Relaxed structures: Ca2PbTe3

In Ca2PbTe3, every Pb atom was replaced by Ge or Ba. Each began in the structure of Ca2PbTe3, and the atoms and the lattice relaxed within its symmetry.

Ca2PbTe3 (P-3m1), relaxed in PBEsol (GPAW):
{"group": "P-3m1", "cell": {"a": 4.485, "c": 11.057}, "sites": [["Ca", "2d", "1/3", "2/3", 0.3366], ["Pb", "1a", 0, 0, 0], ["Te", "1b", 0, 0, 0.5], ["Te", "2d", "1/3", "2/3", 0.827]]}

Ca2PbTe3 (P-3m1), relaxed in LDA (Quantum ESPRESSO):
{"group": "P-3m1", "cell": {"a": 4.428, "c": 10.925}, "sites": [["Ca", "2d", "1/3", "2/3", 0.3373], ["Pb", "1a", 0, 0, 0], ["Te", "1b", 0, 0, 0.5], ["Te", "2d", "1/3", "2/3", 0.8254]]}

Ca2GeTe3 (P-3m1), relaxed in PBEsol (GPAW):
{"group": "P-3m1", "cell": {"a": 4.356, "c": 10.785}, "sites": [["Ca", "2d", "1/3", "2/3", 0.3285], ["Ge", "1a", 0, 0, 0], ["Te", "1b", 0, 0, 0.5], ["Te", "2d", "1/3", "2/3", 0.8479]]}

Ca2GeTe3 (P-3m1), relaxed in LDA (Quantum ESPRESSO):
{"group": "P-3m1", "cell": {"a": 4.306, "c": 10.662}, "sites": [["Ca", "2d", "1/3", "2/3", 0.3294], ["Ge", "1a", 0, 0, 0], ["Te", "1b", 0, 0, 0.5], ["Te", "2d", "1/3", "2/3", 0.8458]]}

Ca2BaTe3 (P-3m1), relaxed in PBEsol (GPAW):
{"group": "P-3m1", "cell": {"a": 4.607, "c": 11.31}, "sites": [["Ba", "1a", 0, 0, 0], ["Ca", "2d", "1/3", "2/3", 0.3441], ["Te", "1b", 0, 0, 0.5], ["Te", "2d", "1/3", "2/3", 0.8101]]}

Ca2BaTe3 (P-3m1), relaxed in LDA (Quantum ESPRESSO):
{"group": "P-3m1", "cell": {"a": 4.542, "c": 11.17}, "sites": [["Ba", "1a", 0, 0, 0], ["Ca", "2d", "1/3", "2/3", 0.3446], ["Te", "1b", 0, 0, 0.5], ["Te", "2d", "1/3", "2/3", 0.809]]}

Ca2BaTe3 (P-3m1), held on the lattice of Ca2PbTe3, relaxed in r2SCAN (VASP):
{"group": "P-3m1", "cell": {"a": 4.552, "c": 11.213}, "sites": [["Ba", "1a", 0, 0, 0], ["Ca", "2d", "1/3", "2/3", 0.3444], ["Te", "1b", 0, 0, 0.5], ["Te", "2d", "1/3", "2/3", 0.8099]]}

Ca2BaTe3 (P-3m1), held on the lattice of Ca2PbTe3, relaxed in PBEsol (GPAW):
{"group": "P-3m1", "cell": {"a": 4.485, "c": 11.057}, "sites": [["Ba", "1a", 0, 0, 0], ["Ca", "2d", "1/3", "2/3", 0.3448], ["Te", "1b", 0, 0, 0.5], ["Te", "2d", "1/3", "2/3", 0.8091]]}

Ca2BaTe3 (P-3m1), held on the lattice of Ca2PbTe3, relaxed in LDA (Quantum ESPRESSO):
{"group": "P-3m1", "cell": {"a": 4.429, "c": 10.926}, "sites": [["Ba", "1a", 0, 0, 0], ["Ca", "2d", "1/3", "2/3", 0.3454], ["Te", "1b", 0, 0, 0.5], ["Te", "2d", "1/3", "2/3", 0.8079]]}
